Ga5AlN4Sb2 (P3m1)

Ga5AlN4Sb2 was modelled from Ga5AlAs4Sb2 (P3m1; itself made from GaAs by substitution) by replacing As by N.

How was it computed?
We optimised the atoms and lattice with plane-wave r2SCAN in VASP, keeping the symmetry. For comparison we relaxed it with PBEsol (VASP) and the machine-learned potential PET-OMAD-S.

Computing times, on virtual CPUs of a shared Intel Xeon server
Method | k-points | One run
r2SCAN (VASP) | 10×10×2 | 5.2 min on 2 CPUs
PBEsol (VASP) | 10×10×2 | 4.7 min on 1 CPU
HSE06 (VASP) | 5×5×1 | 6 min on 16 CPUs
PET-OMAD-S | n/a | under 1 s on 1 CPU
One run is the wall time to compute the 12-atom cell from scratch, at fixed geometry with those k-points, plus any analysis of its bands, orbitals and charges, which differs between methods.

An atom moved by 1.6 Å as the cell relaxed, so its bonds may not be those that it was built with. The cell's proportions changed by 44% as it relaxed. A machine-learned potential finds that this structure, once disturbed, distorts and gains at least 12 meV per atom. The density of states is a broadened average over interpolated bands, and can be 20% or more from the value at the Fermi level itself.

Where are the atoms?
The crystal is trigonal (P3m1). Its primitive cell in POSCAR format:
Ga5AlN4Sb2
1.0
-1.5749 2.7278 0
-1.5749 -2.7278 0
0 0 23.0888
Al Ga N Sb
1 5 4 2
Direct
0 0 0.8218
0.6667 0.3333 0.3195
0 0 0.2063
0.6667 0.3333 0.7102
0 0 0.4337
0.6667 0.3333 0.0915
0.6667 0.3333 0.1778
0 0 0.2908
0.6667 0.3333 0.4039
0.6667 0.3333 0.7992
0 0 0.5507
0 0 0.9427

What does the calculation predict?
Property | Method and value
Formation energy (eV/atom) | r2SCAN gives −0.393, PBEsol gives −0.371, PET-OMAD-S gives −0.361
Volume per atom (Å³) | r2SCAN gives 16.53, PBEsol gives 15.90, PET-OMAD-S gives 15.74
Density of states within 0.4 eV of E_F (states/eV per atom) | r2SCAN gives 0.18, PBEsol gives 0.20

It has no band gap in r2SCAN, and the states at the Fermi level are mainly Sb p and Ga p.

What is known of its stability?
At 0 K, PET-OMAD-S finds a vibration that is very soft or unstable.